Computed properties of KRb2Bi (F-43m)

KRb2Bi was built from Rb3Bi (Fm-3m) by replacing 33.3% of the Rb by K in an ordered pattern.

We optimised the atoms and lattice with plane-wave r2SCAN in our DFT code, keeping the symmetry. We then ran the hybrid PBE0 (VASP) on the result. For comparison we relaxed it with PBE (ABINIT).

Computing times, on virtual CPUs of a shared Intel Xeon (Granite Rapids) server
Method | k-points | One run
r2SCAN (our DFT code) | 6×6×6 | 30 s on 1 CPU
r2SCAN (VASP) | 6×6×6 | not given
PBE (ABINIT) | 6×6×6 | not given
r2SCAN+D3(BJ) (GPAW) | 6×6×6 | not given
PBE0 (VASP) | 3×3×3 | not given
One run is the wall time to compute the 4-atom cell from scratch, at fixed geometry with those k-points, plus any analysis of its bands, orbitals and charges, which differs between methods.

Spin-orbit coupling is left out of the properties listed below, though the crystal holds Bi.

data_KRb2Bi
_symmetry_space_group_name_H-M 'F-43m'
_symmetry_Int_Tables_number 216
_cell_length_a 8.848
_cell_length_b 8.848
_cell_length_c 8.848
_cell_angle_alpha 90
_cell_angle_beta 90
_cell_angle_gamma 90
loop_
_atom_site_label
_atom_site_fract_x
_atom_site_fract_y
_atom_site_fract_z
K1 0.25 0.25 0.25
Rb1 0 0 0.5
Rb2 0.25 0.25 0.75
Bi1 0 0 0

At 0 K, PBE finds no imaginary vibration at the zone centre, though the machine-learned potential PET-MAD-S 1.6 finds a vibration that is very soft or unstable.

Property | Method and value
Band gap (eV) | r2SCAN gives 0.69, PBE0 gives 1.33, PBE gives 0.11
Formation energy (eV/atom) | r2SCAN gives −0.486, PBE gives −0.339
Volume per atom (Å³) | r2SCAN gives 43.30, PBE gives 45.32
Bulk modulus (GPa) | PBE gives 10
Harmonic-mean electron mass (m_e) | r2SCAN gives 0.103
Shear modulus (GPa) | PBE gives 5

In r2SCAN the gap is nearly direct; the valence edge is mainly Bi p; the conduction edge is mainly Rb s and Bi s. Local-orbital LDA in the program CP2K disagrees on the volume per atom, giving 39.23 Å³.